Relaxed structures: MgLaNi2Sb2

In MgLaNi2Sb2, every Ni atom was replaced by Fe, Co or Cu. Each began in the structure of MgLaNi2Sb2, and the atoms and the lattice relaxed within its symmetry.

MgLaNi2Sb2 (P-3m1), relaxed in PBEsol (VASP):
{"group": "P-3m1", "cell": {"a": 4.349, "c": 7.207}, "sites": [["La", "1a", 0, 0, 0], ["Mg", "1b", 0, 0, 0.5], ["Ni", "2d", "1/3", "2/3", 0.344], ["Sb", "2d", "1/3", "2/3", 0.7228]]}

MgLaNi2Sb2 (P-3m1), relaxed in MS0 (VASP):
{"group": "P-3m1", "cell": {"a": 4.353, "c": 7.24}, "sites": [["La", "1a", 0, 0, 0], ["Mg", "1b", 0, 0, 0.5], ["Ni", "2d", "1/3", "2/3", 0.3434], ["Sb", "2d", "1/3", "2/3", 0.7184]]}

MgLaNi2Sb2 (P-3m1), relaxed in r2SCAN (GPAW):
{"group": "P-3m1", "cell": {"a": 4.368, "c": 7.344}, "sites": [["La", "1a", 0, 0, 0], ["Mg", "1b", 0, 0, 0.5], ["Ni", "2d", "1/3", "2/3", 0.3457], ["Sb", "2d", "1/3", "2/3", 0.7197]]}

MgLaNi2Sb2 (P-3m1), relaxed in WC (SIESTA):
{"group": "P-3m1", "cell": {"a": 4.373, "c": 7.246}, "sites": [["La", "1a", 0, 0, 0], ["Mg", "1b", 0, 0, 0.5], ["Ni", "2d", "1/3", "2/3", 0.3466], ["Sb", "2d", "1/3", "2/3", 0.7247]]}

MgLaFe2Sb2 (P-3m1), spin-polarized, relaxed in MS0 (VASP) (doubtful):
{"group": "P-3m1", "cell": {"a": 4.501, "c": 7.145}, "sites": [["Fe", "2d", "1/3", "2/3", 0.3427], ["La", "1a", 0, 0, 0], ["Mg", "1b", 0, 0, 0.5], ["Sb", "2d", "1/3", "2/3", 0.7254]]}

MgLaFe2Sb2 (P-3m1), spin-polarized, relaxed in r2SCAN (GPAW) (doubtful):
{"group": "P-3m1", "cell": {"a": 4.426, "c": 7.675}, "sites": [["Fe", "2d", "1/3", "2/3", 0.399], ["La", "1a", 0, 0, 0], ["Mg", "1b", 0, 0, 0.5], ["Sb", "2d", "1/3", "2/3", 0.7428]]}

MgLaFe2Sb2 (P-3m1), spin-polarized, relaxed in WC (SIESTA) (doubtful):
{"group": "P-3m1", "cell": {"a": 4.43, "c": 7.309}, "sites": [["Fe", "2d", "1/3", "2/3", 0.3657], ["La", "1a", 0, 0, 0], ["Mg", "1b", 0, 0, 0.5], ["Sb", "2d", "1/3", "2/3", 0.7329]]}

MgLaCo2Sb2 (P-3m1), relaxed in MS0 (VASP):
{"group": "P-3m1", "cell": {"a": 4.265, "c": 7.431}, "sites": [["Co", "2d", "1/3", "2/3", 0.3836], ["La", "1a", 0, 0, 0], ["Mg", "1b", 0, 0, 0.5], ["Sb", "2d", "1/3", "2/3", 0.7235]]}

MgLaCo2Sb2 (P-3m1), relaxed in r2SCAN (GPAW):
{"group": "P-3m1", "cell": {"a": 4.296, "c": 7.471}, "sites": [["Co", "2d", "1/3", "2/3", 0.3823], ["La", "1a", 0, 0, 0], ["Mg", "1b", 0, 0, 0.5], ["Sb", "2d", "1/3", "2/3", 0.7219]]}

MgLaCo2Sb2 (P-3m1), relaxed in WC (SIESTA):
{"group": "P-3m1", "cell": {"a": 4.308, "c": 7.372}, "sites": [["Co", "2d", "1/3", "2/3", 0.3788], ["La", "1a", 0, 0, 0], ["Mg", "1b", 0, 0, 0.5], ["Sb", "2d", "1/3", "2/3", 0.7262]]}

MgLaCu2Sb2 (P-3m1), relaxed in MS0 (VASP):
{"group": "P-3m1", "cell": {"a": 4.492, "c": 7.223}, "sites": [["Cu", "2d", "1/3", "2/3", 0.3249], ["La", "1a", 0, 0, 0], ["Mg", "1b", 0, 0, 0.5], ["Sb", "2d", "1/3", "2/3", 0.7232]]}

MgLaCu2Sb2 (P-3m1), relaxed in r2SCAN (GPAW):
{"group": "P-3m1", "cell": {"a": 4.512, "c": 7.37}, "sites": [["Cu", "2d", "1/3", "2/3", 0.3167], ["La", "1a", 0, 0, 0], ["Mg", "1b", 0, 0, 0.5], ["Sb", "2d", "1/3", "2/3", 0.7243]]}

MgLaCu2Sb2 (P-3m1), relaxed in WC (SIESTA):
{"group": "P-3m1", "cell": {"a": 4.533, "c": 7.178}, "sites": [["Cu", "2d", "1/3", "2/3", 0.3211], ["La", "1a", 0, 0, 0], ["Mg", "1b", 0, 0, 0.5], ["Sb", "2d", "1/3", "2/3", 0.727]]}
